Relaxed structures: Ta3Nb3Ge2

In Ta3Nb3Ge2, every Ge atom was replaced by Si, Sn or Pb. Each began in the structure of Ta3Nb3Ge2, and the atoms and the lattice relaxed within its symmetry.

Ta3Nb3Pb2 (R32), relaxed in PBEsol (VASP):
{"group": "R32", "cell": {"a": 7.499, "c": 9.212}, "sites": [["Nb", "9d", 0, 0.2519, 0], ["Pb", "6c", 0, 0, 0.2466], ["Ta", "9e", 0, 0.7531, 0.5]]}

Ta3Nb3Sn2 (R32), held on the lattice of Ta3Nb3Ge2, relaxed in PBEsol (VASP):
{"group": "R32", "cell": {"a": 7.228, "c": 8.855}, "sites": [["Nb", "9d", 0, 0.2513, 0], ["Sn", "6c", 0, 0, 0.248], ["Ta", "9e", 0, 0.7514, 0.5]]}
